Tetragonal VNiPt2 from first principles

VNiPt2 was built from VFePt2 (P4/mmm) by replacing Fe by Ni.

Method
Our DFT code relaxed the cell in r2SCAN, with our DFT code's soft PAW datasets, plane waves to 500 eV, Gaussian smearing of 0.1 eV. That geometry also served for rev-vdW-DF2+SOC (VASP). A copy was also relaxed with PBEsol (our DFT code).

Computing times, on virtual CPUs of a shared AMD EPYC server
Method | k-points | One run
r2SCAN (our DFT code) | 10×10×10 | 76 s on 1 CPU
PBEsol (our DFT code) | 10×10×10 | 43 s on 1 CPU
rev-vdW-DF2+SOC (VASP) | 10×10×10 | not given
MS0 (VASP) | 10×10×10 | not given
r2SCAN+rVV10 (our DFT code) | 10×10×10 | 59 s on 1 CPU
PBEsol+DMFT (w2dynamics) | 16×16×16 | not given
One run is the wall time to compute the 4-atom cell from scratch, at fixed geometry with those k-points, plus any analysis of its bands, orbitals and charges, which differs between methods. DMFT's k-points and times are for primitive cells, which can have fewer atoms, and one run covers its bands and all the iterations of its loop.

r2SCAN tends to overstate a metal's moments. The density of states is a broadened average over interpolated bands, and can be 20% or more from the value at the Fermi level itself. Bulk VNiPt2 was computed with parallel spins. At its relaxed geometry under PBEsol, the lower of two antiparallel starts ends about 25 meV per magnetic atom higher, and no other order was tried. That test may not hold for r2SCAN, which finds much larger moments.

Structure
The crystal is tetragonal (P4/mmm). Its primitive cell in POSCAR format:
VNiPt2
1.0
3.8452 0 0
0 3.8452 0
0 0 3.6847
V Ni Pt
1 1 2
Direct
0 0 0
0.5 0.5 0
0 0.5 0.5
0.5 0 0.5

Stability
At 0 K, r2SCAN finds no imaginary vibration at the zone centre.

Properties
Property | r2SCAN | PBEsol | rev-vdW-DF2+SOC
Formation energy (eV/atom) | −0.451 | −0.407 | n/a
Spin moment per atom (μB) | 0.28 | 0.27 | 0.28
Volume per atom (Å³) | 13.62 | 13.33 | n/a
Bulk modulus (GPa) | n/a | 259 | n/a
Density of states at E_F (states/eV per atom) | 0.88 | 1.00 | 1.02

It has no band gap in r2SCAN, and the states at the Fermi level are mainly V d, Ni d and Pt d. MS0 in the program VASP disagrees on the spin moment per atom, giving 0.47 μB. The hybrid HSE06 in our DFT code has no result, as its electronic state failed the program's own checks. The hybrid HSE12 in our DFT code has no result, as its electronic state failed the program's own checks. Dynamical mean-field theory (PBEsol+DMFT in w2dynamics; U = 8.5 eV and J = 0.93 eV on Ni d; U = 4.9 eV and J = 0.64 eV on V d) describes the paramagnet at 600 K. Such results depend on U and J. The paramagnet is a metal whose quasiparticles are damped, so its mass enhancement is rough. It has a mass enhancement of 1.9 and unscreened d moments of up to 1.1 μB.